Y2V2O7 (Fd-3m)

The starting structure is Materials Project mp-642787.

Method
VASP relaxed the atoms and the lattice in PBE+U, with PBE PAW potentials (O, V_pv, Y_sv), a 520 eV cutoff, Gaussian smearing of 0.05 eV, U = 3.25 eV on V d and 4×4×4 k-points along the computed cell's own vectors. r2SCAN was run once at that geometry, with no U, from the same starting spins. The spins are collinear and spin–orbit coupling is left out, so no moment has an orbital part. An atom's moment is the part within a sphere round it, so the atoms' moments needn't add up to the cell's. In a test, such moments on V to Ni lay typically 0.2 to 0.4 μB from measured ordered moments. In a test, a search of spin orders like the one below ended with antiparallel spins for three in four known antiferromagnets, and with parallel ones for seven in eight ferromagnets.

Computing times, on virtual CPUs of a shared Intel Xeon server
Method | k-points | Work | Runs | Total CPU time
PBE+U (VASP) | 4×4×4 | 1 cell of 22 atoms, relaxed | 4 | 65 min
r2SCAN (VASP) | 4×4×4 | 1 cell of 22 atoms, fixed geometry | 1 | 22 min
A total includes any relaxation, mostly from another method's geometry, and further runs for band edges, spin states, other properties or references, whose cells and meshes can differ.

The PBE+U formation energy is against the pure elements, each relaxed by the same method but with no U on V. It includes the fitted corrections of Wang et al. (2021) that the Materials Project uses: −0.687 eV for each O and −1.700 eV for each V. In a test on known compounds, such values lay typically 0.05 eV per atom from measured enthalpies, and over 0.18 in one case of ten. It doesn't show whether the crystal is stable against other compounds.

Results
Property | Method and value
Net spin moment of the 22-atom cell | PBE+U gives 4.00 μB, r2SCAN gives 4.00 μB
Formation energy | PBE+U gives −3.245 eV/atom
Volume | PBE+U gives 11.74 Å³ per atom

In PBE+U the state given has parallel spins, and a gap at the computed k-points. Its spins started with sizes of 3 μB on V. The crystal was first relaxed from a start with parallel spins, and two other patterns of signs were then tried at that geometry. The first state is the one given. The nearest other had antiparallel spins that don't cancel, with a net moment of 2.00 μB for this cell, and lay 8 meV per atom of V above it. So small a difference leaves the true order open. The relaxation kept the symmetry of the atoms and their starting spins. Any distortions of under 0.02 Å were then averaged out.

Structure
The crystal is cubic (Fd-3m). Its 22-atom cell in fractional coordinates:
a, b, c = 7.149, 7.149, 7.149 Å; α, β, γ = 60°, 60°, 60°
O 0.2064 0.2064 0.7936
O 0.2064 0.7936 0.7936
O 0.7936 0.2064 0.7936
O 0.7936 0.7936 0.2064
O 0.4564 0.0436 0.4564
O 0.0436 0.4564 0.4564
O 0.0436 0.4564 0.0436
O 0.75 0.75 0.75
O 0.4564 0.0436 0.0436
O 0.7936 0.2064 0.2064
O 0.2064 0.7936 0.2064
O 0.5 0.5 0.5
O 0.0436 0.0436 0.4564
O 0.4564 0.4564 0.0436
V 0.125 0.125 0.125
V 0.625 0.125 0.125
V 0.125 0.625 0.125
V 0.125 0.125 0.625
Y 0.625 0.125 0.625
Y 0.625 0.625 0.625
Y 0.125 0.625 0.625
Y 0.625 0.625 0.125

Spin moments in μB, in the same order of atoms:
PBE+U: −0.03 −0.03 −0.03 −0.03 −0.03 −0.03 −0.03 0.00 −0.03 −0.03 −0.03 0.00 −0.03 −0.03 1.04 1.04 1.04 1.04 0.00 0.00 0.00 0.00
r2SCAN: −0.03 −0.03 −0.03 −0.03 −0.03 −0.03 −0.03 0.00 −0.03 −0.03 −0.03 0.00 −0.03 −0.03 1.03 1.03 1.03 1.03 0.01 0.01 0.01 0.01